Relaxed structures: PdCuSi4

In PdCuSi4, a fraction x of the Si atoms was replaced by Ge. Every composition used one cell of 6 atoms with 4 of these sites, and the atoms and the lattice relaxed.

PdCuSi4 (R-3m), unstable to distortion according to a learned potential, relaxed in PBE:
{"group": "R-3m", "cell": {"a": 4.127, "c": 19.208}, "sites": [["Cu", "3b", 0, 0, 0.5], ["Pd", "3a", 0, 0, 0], ["Si", "6c", 0, 0, 0.1307], ["Si", "6c", 0, 0, 0.3747]]}
